Crystal record: ScVGe2O7 (Cmme)

The starting structure is that of GdMnGe2O7 (Cmme), with Mn replaced by V, and Gd replaced by Sc.

Method
VASP relaxed the atoms and the lattice in PBE+U, with PBE PAW potentials (O, Sc_sv, V_pv, Ge_d), a 520 eV cutoff, Gaussian smearing of 0.05 eV, U = 3.25 eV on V d and 4×4×5 k-points along the computed cell's own vectors. r2SCAN was run once at that geometry, with no U, from the same starting spins. The spins are collinear and spin–orbit coupling is left out, so no moment has an orbital part. An atom's moment is the part within a sphere round it, so the atoms' moments needn't add up to the cell's. In a test, such moments on V to Ni lay typically 0.2 to 0.4 μB from measured ordered moments. In a test, a search of spin orders like the one below ended with antiparallel spins for three in four known antiferromagnets, and with parallel ones for seven in eight ferromagnets.

Computing times, on virtual CPUs of a shared server
Method | k-points | Work | Runs | Total CPU time
PBE+U (VASP) | 4×4×5 | 1 cell of 22 atoms, relaxed | 5 | 3.4 h
r2SCAN (VASP) | 4×4×5 | 1 cell of 22 atoms, fixed geometry | 1 | 49 min
A total includes any relaxation, mostly from another method's geometry, and further runs for band edges, spin states, other properties or references, whose cells and meshes can differ.

The PBE+U formation energy is against the pure elements, each relaxed by the same method but with no U on V. It includes the fitted corrections of Wang et al. (2021) that the Materials Project uses: −0.687 eV for each O and −1.700 eV for each V. In a test on known compounds, such values lay typically 0.05 eV per atom from measured enthalpies, and over 0.18 in one case of ten. It doesn't show whether the crystal is stable against other compounds.

Structure
The crystal is orthorhombic (Cmme). Its 22-atom cell in extended XYZ format, in Å:
22
Lattice="3.7922 -6.6042 0 3.7922 6.6042 0 0 0 4.7776" pbc="T T T"
O 3.792 3.302 1.424
O 3.792 -3.302 3.353
O 1.368 -1.813 3.591
O 2.424 1.813 3.591
O 2.424 -1.813 1.186
O 1.368 1.813 1.186
O 3.792 0.498 1.16
O 3.792 6.106 1.16
O 3.792 -6.106 3.618
O 3.792 -0.498 3.618
O 5.161 1.813 3.591
O 6.216 -1.813 3.591
O 6.216 1.813 1.186
O 5.161 -1.813 1.186
Sc 5.688 0 0
Sc 1.896 0 0
V 1.896 3.302 0
V 1.896 -3.302 0
Ge 3.792 4.923 2.453
Ge 3.792 1.681 2.453
Ge 3.792 -1.681 2.325
Ge 3.792 -4.923 2.325

Spin moments in μB, in the same order of atoms:
PBE+U: 0.00 0.00 0.00 0.00 0.00 0.00 0.00 0.00 0.00 0.00 0.00 0.00 0.00 0.00 0.00 0.00 1.88 −1.88 0.00 0.00 0.00 0.00
r2SCAN: 0.00 0.00 0.02 −0.02 0.02 −0.02 0.00 0.00 0.00 0.00 0.02 −0.02 0.02 −0.02 0.00 0.00 1.88 −1.88 0.00 0.00 0.00 0.00

Results
Net spin moment of the 22-atom cell: PBE+U gives 0.00 μB, r2SCAN gives 0.00 μB
Formation energy: PBE+U gives −2.577 eV/atom
Volume: PBE+U gives 10.88 Å³ per atom

In PBE+U the state given has antiparallel spins that cancel, and a gap at the computed k-points. Its spins started with sizes of 3 μB on V. The crystal was first relaxed from a start with parallel spins, and one other pattern of signs was then tried at that geometry. That lay 10 meV per atom of V below the first state, so it was relaxed in its turn and is the one given. The first had parallel spins, with a net moment of 4.00 μB for this cell. An order that wasn't tried may lie lower. The relaxation kept the symmetry of the atoms and their starting spins. Any distortions of under 0.02 Å were then averaged out.